Relaxed structures: Cd2ZnTe3

In Cd2ZnTe3, one Te atom in 12 (site 5 of 6) was replaced by As or I. All runs used one cell of 24 atoms, in which the atoms and the lattice relaxed.

Cd2ZnTe3 (Pm), relaxed in r2SCAN (our DFT code):
{"group": "Pm", "cell": {"a": 7.869, "b": 4.518, "c": 11.108, "beta": 90.33}, "sites": [["Cd", "1a", 0.998, 0, 0.0022], ["Cd", "1b", 0.1683, 0.5, 0.6587], ["Cd", "1b", 0.5005, 0.5, 0.0014], ["Cd", "1b", 0.8307, 0.5, 0.3397], ["Te", "1a", 0.0142, 0, 0.2574], ["Te", "1a", 0.3488, 0, 0.573], ["Te", "1a", 0.6652, 0, 0.9058], ["Te", "1b", 0.1667, 0.5, 0.9126], ["Te", "1b", 0.4884, 0.5, 0.2559], ["Te", "1b", 0.8182, 0.5, 0.594], ["Zn", "1a", 0.3374, 0, 0.3333], ["Zn", "1a", 0.6636, 0, 0.666]]}

Cd2ZnTe3 (Pm), relaxed in PBEsol (our DFT code):
{"group": "Pm", "cell": {"a": 7.791, "b": 4.477, "c": 10.998, "beta": 90.29}, "sites": [["Cd", "1a", 0.9981, 0, 0.0023], ["Cd", "1b", 0.1681, 0.5, 0.6587], ["Cd", "1b", 0.5006, 0.5, 0.0015], ["Cd", "1b", 0.8306, 0.5, 0.3394], ["Te", "1a", 0.0139, 0, 0.2573], ["Te", "1a", 0.3484, 0, 0.5733], ["Te", "1a", 0.6654, 0, 0.9062], ["Te", "1b", 0.1667, 0.5, 0.9126], ["Te", "1b", 0.4885, 0.5, 0.2559], ["Te", "1b", 0.8184, 0.5, 0.5938], ["Zn", "1a", 0.3375, 0, 0.3331], ["Zn", "1a", 0.6638, 0, 0.666]]}

Cd2ZnTe3 (Pm), relaxed in AM05 (SIESTA):
{"group": "Pm", "cell": {"a": 7.797, "b": 4.471, "c": 11.002, "beta": 90.35}, "sites": [["Cd", "1a", 0.1676, 0, 0.6577], ["Cd", "1a", 0.4998, 0, 0.0016], ["Cd", "1a", 0.8299, 0, 0.3387], ["Cd", "1b", 0.9979, 0.5, 0.0029], ["Te", "1a", 0.1661, 0, 0.912], ["Te", "1a", 0.488, 0, 0.2561], ["Te", "1a", 0.818, 0, 0.5934], ["Te", "1b", 0.0144, 0.5, 0.2578], ["Te", "1b", 0.35, 0.5, 0.5733], ["Te", "1b", 0.6654, 0.5, 0.9065], ["Zn", "1b", 0.338, 0.5, 0.3334], ["Zn", "1b", 0.665, 0.5, 0.6665]]}

As substituting for Te (site 5 of 6) in Cd2ZnTe3 (Pm), 1 in 12, relaxed in r2SCAN (our DFT code):
24
Lattice="0 -8.9169 0 7.8141 -4.4585 -0.059 -0.0832 4.4585 11.0879" pbc="T T T"
Te 6.498 -6.688 0.95
Te 6.509 -11.146 0.97
Te 2.602 -8.911 1.065
Te 2.602 -4.464 1.065
Cd 6.682 -11.146 3.828
Zn 2.499 -8.747 3.753
Cd 6.472 -6.688 3.786
Zn 2.499 -4.629 3.753
As 1.421 -6.688 4.487
Te 1.409 -2.229 4.475
Te 5.044 -8.948 4.685
Te 5.044 -4.428 4.685
Cd 1.273 -6.688 7.074
Zn 5.126 -8.902 7.333
Zn 5.126 -4.474 7.333
Cd 1.246 -2.229 7.28
Te 7.655 -8.949 8.163
Te 3.913 -6.688 8.225
Te 7.655 -4.427 8.163
Te 3.931 -2.229 8.214
Cd -0.067 -4.455 11.04
Cd 3.806 -2.229 11.021
Cd -0.067 -0.003 11.04
Cd 3.81 2.229 11.047

As substituting for Te (site 5 of 6) in Cd2ZnTe3 (Pm), 1 in 12, relaxed in PBEsol (our DFT code):
24
Lattice="0 -8.8367 0 7.7417 -4.4183 -0.0599 -0.0846 4.4183 10.9717" pbc="T T T"
Te 6.439 -6.628 0.94
Te 6.447 -11.046 0.959
Te 2.579 -8.833 1.052
Te 2.579 -4.423 1.052
Zn 2.479 -8.675 3.716
Cd 6.412 -6.628 3.748
Zn 2.479 -4.58 3.716
Cd 6.616 -11.046 3.785
As 1.403 -6.628 4.44
Te 1.398 -2.209 4.425
Te 4.999 -8.87 4.629
Te 4.999 -4.385 4.629
Cd 1.257 -6.628 7.009
Cd 1.232 -2.209 7.206
Zn 5.076 -8.822 7.256
Zn 5.076 -4.433 7.256
Te 7.584 -8.869 8.077
Te 3.871 -6.628 8.134
Te 7.584 -4.386 8.077
Te 3.891 -2.209 8.126
Cd -0.069 -4.414 10.926
Cd 3.769 -2.209 10.907
Cd -0.069 -0.004 10.926
Cd 3.772 2.209 10.926

As substituting for Te (site 5 of 6) in Cd2ZnTe3 (Pm), 1 in 12, relaxed in AM05 (SIESTA):
24
Lattice="0 -8.8195 0 7.7448 -4.4097 -0.0617 -0.087 4.4097 10.9821" pbc="T T T"
Te 6.443 -11.024 0.968
Te 2.567 -8.821 1.047
Te 6.435 -6.615 0.962
Te 2.567 -4.408 1.047
Zn 2.467 -8.677 3.71
Zn 2.467 -4.552 3.71
Cd 6.659 -11.024 3.804
Cd 6.39 -6.615 3.781
As 1.432 -6.615 4.433
Te 1.38 -2.205 4.443
Te 4.986 -8.873 4.631
Te 4.986 -4.356 4.631
Cd 1.285 -6.615 6.991
Cd 1.239 -2.205 7.232
Zn 5.083 -8.811 7.256
Zn 5.083 -4.418 7.256
Te 7.591 -8.864 8.076
Te 3.89 -6.615 8.133
Te 7.591 -4.366 8.076
Te 3.899 -2.205 8.141
Cd 3.768 -6.615 10.924
Cd -0.084 -4.407 10.927
Cd 3.765 -2.205 10.924
Cd -0.084 -0.003 10.927

I substituting for Te (site 5 of 6) in Cd2ZnTe3 (Pm), 1 in 12, relaxed in r2SCAN (our DFT code):
24
Lattice="0 -9.1364 0 7.9708 -4.5682 -0.012 -0.0175 4.5682 11.1323" pbc="T T T"
Te 6.647 -6.852 0.932
Te 6.659 -11.421 0.957
Te 2.665 -9.139 1.012
Te 2.665 -4.565 1.012
Zn 2.788 -4.372 3.643
Zn 2.788 -0.196 3.643
Cd 6.627 -6.852 3.746
Cd 6.463 -2.284 3.761
I 1.438 -6.852 4.528
Te 1.409 -2.284 4.539
Te 5.185 -9.107 4.753
Te 5.185 -4.598 4.753
Zn 5.246 -4.549 7.441
Cd 1.363 -2.284 7.391
Zn 5.246 -0.019 7.441
Cd 1.321 2.284 7.616
Te 7.813 -9.108 8.234
Te 7.813 -4.597 8.234
Te 4.07 -6.852 8.256
Te 4.058 -2.284 8.279
Cd 3.993 -6.852 11.101
Cd 0 -4.573 11.093
Cd 3.982 -2.284 11.12
Cd 0 0.004 11.093

I substituting for Te (site 5 of 6) in Cd2ZnTe3 (Pm), 1 in 12, relaxed in PBEsol (our DFT code):
24
Lattice="0 -9.0331 0 7.8915 -4.5165 -0.0051 -0.0079 4.5165 11.0184" pbc="T T T"
Te 6.58 -6.775 0.928
Te 6.591 -11.291 0.95
Te 2.634 -9.034 1.001
Te 2.634 -4.516 1.001
Zn 2.755 -4.347 3.616
Zn 2.755 -0.17 3.616
Cd 6.568 -6.775 3.714
Cd 6.412 -2.258 3.728
I 1.427 -6.775 4.479
Te 1.396 -2.258 4.497
Te 5.142 -9.002 4.711
Te 5.142 -4.547 4.711
Cd 1.356 -2.258 7.315
Zn 5.203 -4.5 7.372
Zn 5.203 -0.016 7.372
Cd 1.317 2.258 7.517
Te 7.745 -9.005 8.157
Te 4.034 -6.775 8.179
Te 7.745 -4.545 8.157
Te 4.021 -2.258 8.198
Cd 3.96 -6.775 10.996
Cd 0.011 -4.521 10.978
Cd 3.951 -2.258 11.008
Cd 0.011 0.004 10.978

I substituting for Te (site 5 of 6) in Cd2ZnTe3 (Pm), 1 in 12, relaxed in AM05 (SIESTA):
24
Lattice="0 -9.0433 0 7.903 -4.5216 -0.022 -0.0315 4.5216 11.0153" pbc="T T T"
Cd 3.97 -11.304 -0.008
Te 6.604 -11.304 0.944
Te 6.603 -6.782 0.906
Te 2.629 -9.036 0.989
Te 2.629 -4.529 0.989
Zn 2.72 -4.388 3.611
Zn 2.72 -0.133 3.611
Cd 6.59 -6.782 3.701
Cd 6.394 -2.261 3.731
I 1.42 -6.782 4.489
Te 1.409 -2.261 4.493
Te 5.123 -8.993 4.691
Te 5.123 -4.571 4.691
Zn 5.192 -4.515 7.35
Cd 1.363 -2.261 7.322
Zn 5.192 -0.006 7.35
Cd 1.317 2.261 7.552
Te 7.74 -9.007 8.118
Te 7.74 -4.558 8.118
Te 4.043 -6.782 8.185
Te 4.038 -2.261 8.181
Cd -0.022 -4.517 10.955
Cd 3.942 -2.261 10.996
Cd -0.022 -0.005 10.955
